Relaxed structures: Ti2WSi6

In Ti2WSi6, every W atom was replaced by Mo or Ta. Each began in the structure of Ti2WSi6, and the atoms and the lattice relaxed within its symmetry.

Ti2WSi6 (C222), relaxed in WC (Quantum ESPRESSO):
{"group": "C222", "cell": {"a": 4.678, "b": 8.11, "c": 6.488}, "sites": [["Si", "4g", 0, 0.3342, 0], ["Si", "8l", 0.2372, 0.4193, 0.334], ["Ti", "4k", 0.25, 0.25, 0.6672], ["W", "2a", 0, 0, 0]]}

Ti2WSi6 (C222), relaxed in SCAN+rVV10 (VASP):
{"group": "C222", "cell": {"a": 4.67, "b": 8.107, "c": 6.465}, "sites": [["Si", "4g", 0, 0.3343, 0], ["Si", "8l", 0.2361, 0.4204, 0.333], ["Ti", "4k", 0.25, 0.25, 0.667], ["W", "2a", 0, 0, 0]]}

Ti2TaSi6 (C222), relaxed in WC (Quantum ESPRESSO):
{"group": "C222", "cell": {"a": 4.729, "b": 8.163, "c": 6.562}, "sites": [["Si", "4g", 0, 0.3359, 0], ["Si", "8l", 0.2391, 0.4182, 0.3364], ["Ta", "2a", 0, 0, 0], ["Ti", "4k", 0.25, 0.25, 0.668]]}

Ti2TaSi6 (C222), relaxed in SCAN+rVV10 (VASP):
{"group": "C222", "cell": {"a": 4.729, "b": 8.167, "c": 6.538}, "sites": [["Si", "4g", 0, 0.3361, 0], ["Si", "8l", 0.2376, 0.4194, 0.3355], ["Ta", "2a", 0, 0, 0], ["Ti", "4k", 0.25, 0.25, 0.6678]]}
